Relaxed structures: GeSi5N8

One point defect at a time was put into GeSi5N8: N vacancy (next to 3 Si); N vacancy (next to 1 Ge and 2 Si); Si vacancy (site 2 of 2). The perfect cell has 28 atoms. Its lattice was held, and the atoms relaxed.

GeSi5N8 (I-4), relaxed in r2SCAN (VASP):
{"group": "I-4", "cell": {"a": 6.489, "c": 6.532}, "sites": [["Ge", "2a", 0, 0, 0], ["N", "8g", 0.0331, 0.7197, 0.4043], ["N", "8g", 0.0343, 0.7724, 0.8376], ["Si", "2c", 0, 0.5, 0.25], ["Si", "8g", 0.121, 0.2503, 0.6232]]}

A neutral N vacancy (next to 3 Si) in GeSi5N8 (I-4), 28-atom cell, spin-polarized, relaxed in r2SCAN (VASP):
27
Lattice="-6.4894 0 0 0 -6.4894 0 0 0 6.532" pbc="T T T"
N -5.057 -3.457 0.62
N -1.423 -3.009 0.619
Si -4.037 -4.869 0.797
Si -2.478 -1.62 0.841
N -5.01 -6.258 1.057
N -1.475 -0.232 1.062
Si -6.483 -3.208 1.618
N -3.089 -4.762 2.253
N -3.501 -1.715 2.253
Si -1.644 -5.703 2.451
N -0.292 -4.608 2.593
N -6.254 -1.806 2.649
Si -4.908 -0.659 2.557
Ge -3.265 -3.232 3.275
N -1.763 -0.204 3.895
Si -5.755 -4.955 3.967
Si -0.766 -1.625 4.058
N -4.735 -3.557 4.313
N -1.77 -3.011 4.327
Si -3.181 -0.046 4.929
N -0.207 -5.027 5.449
N -6.199 -1.448 5.421
Si -1.601 -4.026 5.719
Si -4.854 -2.499 5.706
N -2.994 -5.075 5.932
N -3.445 -1.472 5.931
Ge -6.479 -0.003 6.53

A neutral N vacancy (next to 1 Ge and 2 Si) in GeSi5N8 (I-4), 28-atom cell, spin-polarized, relaxed in r2SCAN (VASP):
27
Lattice="-6.4894 0 0 0 -6.4894 0 0 0 6.532" pbc="T T T"
Ge -6.469 -0.008 0.025
N -1.341 -3.072 0.536
N -5.013 -3.444 0.673
Si -3.999 -4.89 0.842
Si -2.366 -1.689 0.782
N -4.963 -6.333 1.126
N -1.481 -0.222 1.083
Si -6.482 -3.274 1.629
N -3.027 -4.636 2.224
Si -1.656 -5.661 2.471
N -0.207 -4.684 2.641
N -6.33 -1.839 2.637
Si -4.909 -0.837 2.573
Ge -3.322 -2.956 3.101
N -4.676 -6.269 3.927
N -1.879 -0.246 3.853
Si -5.684 -4.845 4.072
Si -0.814 -1.641 4.079
N -4.714 -3.465 4.33
N -1.825 -3.005 4.282
Si -3.256 -0.011 4.922
N -0.225 -5.039 5.454
N -6.259 -1.471 5.469
Si -1.641 -4.053 5.655
Si -4.859 -2.474 5.726
N -3.035 -5.085 5.921
N -3.447 -1.444 5.938

A neutral Si vacancy (site 2 of 2) in GeSi5N8 (I-4), 28-atom cell, spin-polarized, relaxed in r2SCAN (VASP):
{"group": "P-4", "cell": {"a": 6.489, "c": 6.532}, "sites": [["Ge", "2g", 0, 0.5, 0.2445], ["N", "4h", 0.0424, 0.2103, 0.6529], ["N", "4h", 0.0454, 0.2743, 0.0823], ["N", "4h", 0.2343, 0.5221, 0.4019], ["N", "4h", 0.2499, 0.5266, 0.8387], ["Si", "1b", 0, 0, 0.5], ["Si", "4h", 0.111, 0.7469, 0.8687], ["Si", "4h", 0.2517, 0.3754, 0.6252]]}
